Relaxed structures: InBiO2

The outermost plane of Bi on both faces of a (10-10) film of InBiO2 was replaced by As, Sb or Au. The film has 24 atoms in its cell. They relaxed, at the in-plane lattice that an earlier step gave it.

A (10-10) film of InBiO2, about 9 Å thick (on the ordered crystal's own axes), relaxed in PBEsol:
24
Lattice="3.3442 0 0 0 13.7946 0 0 0 20.7236" pbc="T T F"
Bi 0 3.449 6.478
O 0 1.109 6.635
O 0 5.789 6.635
In 1.672 0.184 7.534
In 1.672 6.714 7.534
Bi 0 10.346 8.335
O 0 7.944 8.377
O 0 12.748 8.377
O 1.672 1.113 9.494
Bi 1.672 3.449 9.466
O 1.672 5.784 9.494
In 0 0 10.362
In 0 6.897 10.362
O 1.672 8.01 11.23
O 1.672 12.682 11.23
Bi 1.672 10.346 11.257
O 0 1.047 12.347
O 0 5.85 12.347
Bi 0 3.449 12.389
In 1.672 7.081 13.19
In 1.672 13.611 13.19
O 0 8.006 14.089
O 0 12.686 14.089
Bi 0 10.346 14.246

A (10-10) film of InBiO2, about 9 Å thick (on the ordered crystal's own axes), relaxed in r2SCAN:
24
Lattice="3.3442 0 0 0 13.7946 0 0 0 20.7236" pbc="T T F"
Bi 0 3.449 6.429
O 0 1.105 6.642
O 0 5.792 6.642
In 1.672 0.18 7.532
In 1.672 6.717 7.532
Bi 0 10.346 8.311
O 0 7.937 8.381
O 0 12.755 8.381
O 1.672 1.107 9.491
Bi 1.672 3.449 9.456
O 1.672 5.79 9.491
In 0 0 10.362
In 0 6.897 10.362
O 1.672 8.004 11.233
O 1.672 12.688 11.233
Bi 1.672 10.346 11.268
O 0 1.039 12.343
O 0 5.858 12.343
Bi 0 3.449 12.412
In 1.672 7.077 13.191
In 1.672 13.614 13.191
O 0 8.002 14.082
O 0 12.689 14.082
Bi 0 10.346 14.294

A (10-10) film of InBiO2, about 9 Å thick (on the ordered crystal's own axes), with As for the outermost Bi, relaxed in PBEsol:
24
Lattice="3.3442 0 0 0 13.7946 0 0 0 20.7693" pbc="T T F"
O 0 1.368 6.829
O 0 5.53 6.829
As 0 3.449 6.932
In 1.672 0.286 7.581
In 1.672 6.611 7.581
O 0 7.892 8.335
Bi 0 10.346 8.289
O 0 12.8 8.335
Bi 1.672 3.449 9.514
O 1.672 1.133 9.571
O 1.672 5.765 9.571
In 0 0 10.385
In 0 6.897 10.385
O 1.672 8.03 11.199
O 1.672 12.662 11.199
Bi 1.672 10.346 11.255
O 0 0.995 12.435
O 0 5.903 12.435
Bi 0 3.449 12.48
In 1.672 7.184 13.189
In 1.672 13.508 13.189
As 0 10.346 13.837
O 0 8.265 13.94
O 0 12.427 13.94

A (10-10) film of InBiO2, about 9 Å thick (on the ordered crystal's own axes), with As for the outermost Bi, relaxed in r2SCAN:
24
Lattice="3.3442 0 0 0 13.7946 0 0 0 20.7693" pbc="T T F"
O 0 1.347 6.835
O 0 5.55 6.835
As 0 3.449 6.866
In 1.672 0.278 7.576
In 1.672 6.619 7.576
O 0 7.889 8.343
Bi 0 10.346 8.255
O 0 12.803 8.343
Bi 1.672 3.449 9.47
O 1.672 1.125 9.563
O 1.672 5.772 9.563
In 0 0 10.385
In 0 6.897 10.385
O 1.672 8.023 11.206
O 1.672 12.669 11.206
Bi 1.672 10.346 11.299
O 0 0.992 12.426
O 0 5.905 12.426
Bi 0 3.449 12.514
In 1.672 7.176 13.193
In 1.672 13.516 13.193
O 0 8.245 13.934
As 0 10.346 13.904
O 0 12.447 13.934

A (10-10) film of InBiO2, about 9 Å thick (on the ordered crystal's own axes), with Sb for the outermost Bi, relaxed in PBEsol:
24
Lattice="3.3442 0 0 0 13.7946 0 0 0 20.7693" pbc="T T F"
Sb 0 3.449 6.602
O 0 1.215 6.72
O 0 5.682 6.72
In 1.672 0.223 7.567
In 1.672 6.674 7.567
Bi 0 10.346 8.325
O 0 7.923 8.371
O 0 12.769 8.371
O 1.672 1.118 9.537
Bi 1.672 3.449 9.505
O 1.672 5.779 9.537
In 0 0 10.385
In 0 6.897 10.385
O 1.672 8.015 11.232
O 1.672 12.676 11.232
Bi 1.672 10.346 11.264
O 0 1.026 12.399
Bi 0 3.449 12.444
O 0 5.872 12.399
In 1.672 7.12 13.202
In 1.672 13.571 13.202
O 0 8.112 14.05
O 0 12.58 14.05
Sb 0 10.346 14.167

A (10-10) film of InBiO2, about 9 Å thick (on the ordered crystal's own axes), with Sb for the outermost Bi, relaxed in r2SCAN:
24
Lattice="3.3442 0 0 0 13.7946 0 0 0 20.7693" pbc="T T F"
Sb 0 3.449 6.554
O 0 1.214 6.73
O 0 5.683 6.73
In 1.672 0.222 7.565
In 1.672 6.675 7.565
Bi 0 10.346 8.301
O 0 7.913 8.373
O 0 12.779 8.373
O 1.672 1.112 9.535
Bi 1.672 3.449 9.494
O 1.672 5.785 9.535
In 0 0 10.385
In 0 6.897 10.385
O 1.672 8.01 11.235
O 1.672 12.682 11.235
Bi 1.672 10.346 11.275
O 0 1.016 12.396
O 0 5.882 12.396
Bi 0 3.449 12.468
In 1.672 7.12 13.204
In 1.672 13.572 13.204
O 0 8.112 14.04
O 0 12.58 14.04
Sb 0 10.346 14.216

A (10-10) film of InBiO2, about 9 Å thick (on the ordered crystal's own axes), with Au for the outermost Bi, relaxed in PBEsol:
24
Lattice="3.3442 0 0 0 13.7946 0 0 0 20.7693" pbc="T T F"
O 0 1.414 6.827
O 0 5.483 6.827
Au 0 3.449 6.935
In 1.672 0.348 7.593
In 1.672 6.549 7.593
O 0 7.86 8.315
Bi 0 10.346 8.334
O 0 12.832 8.315
O 1.672 1.141 9.608
O 1.672 5.757 9.608
Bi 1.672 3.449 9.674
In 0 0 10.385
In 0 6.897 10.385
Bi 1.672 10.346 11.095
O 1.672 8.038 11.161
O 1.672 12.654 11.161
Bi 0 3.449 12.435
O 0 0.963 12.454
O 0 5.935 12.454
In 1.672 7.246 13.176
In 1.672 13.446 13.176
Au 0 10.346 13.834
O 0 8.311 13.942
O 0 12.381 13.942

A (10-10) film of InBiO2, about 9 Å thick (on the ordered crystal's own axes), with Au for the outermost Bi, relaxed in r2SCAN:
24
Lattice="3.3442 0 0 0 13.7946 0 0 0 20.7693" pbc="T T F"
O 0 1.399 6.815
O 0 5.498 6.815
Au 0 3.449 6.874
In 1.672 0.352 7.586
In 1.672 6.545 7.586
O 0 7.848 8.317
Bi 0 10.346 8.269
O 0 12.844 8.317
O 1.672 1.137 9.603
O 1.672 5.76 9.603
Bi 1.672 3.449 9.721
In 0 0 10.385
In 0 6.897 10.385
Bi 1.672 10.346 11.049
O 1.672 8.035 11.167
O 1.672 12.657 11.167
O 0 0.95 12.453
Bi 0 3.449 12.501
O 0 5.947 12.453
In 1.672 7.25 13.184
In 1.672 13.442 13.184
Au 0 10.346 13.895
O 0 8.296 13.955
O 0 12.396 13.955
